Relaxed structures: CuGaSe2

Biaxial strain was applied to CuGaSe2 in the (001) plane. Positive strain is tensile. The atoms and the rest of the lattice relaxed, so that the only stress is the imposed one.

CuGaSe2 (I-42d), +1% biaxial strain in the (001) plane, relaxed in PBE (GPAW):
{"group": "I-42d", "cell": {"a": 5.745, "c": 11.159}, "sites": [["Cu", "4a", 0, 0, 0], ["Ga", "4b", 0, 0, 0.5], ["Se", "8d", 0.2444, 0.75, 0.125]]}

CuGaSe2 (I-42d), +2% biaxial strain in the (001) plane, relaxed in PBE (GPAW):
{"group": "I-42d", "cell": {"a": 5.801, "c": 11.026}, "sites": [["Cu", "4a", 0, 0, 0], ["Ga", "4b", 0, 0, 0.5], ["Se", "8d", 0.2451, 0.75, 0.125]]}

CuGaSe2 (I-42d), +3% biaxial strain in the (001) plane, relaxed in PBE (GPAW):
{"group": "I-42d", "cell": {"a": 5.858, "c": 10.893}, "sites": [["Cu", "4a", 0, 0, 0], ["Ga", "4b", 0, 0, 0.5], ["Se", "8d", 0.2459, 0.75, 0.125]]}

CuGaSe2 (I-42d), +3% biaxial strain in the (001) plane, other dimensions held, relaxed in PBE (GPAW):
{"group": "I-42d", "cell": {"a": 5.858, "c": 11.289}, "sites": [["Cu", "4a", 0, 0, 0], ["Ga", "4b", 0, 0, 0.5], ["Se", "8d", 0.2461, 0.75, 0.125]]}
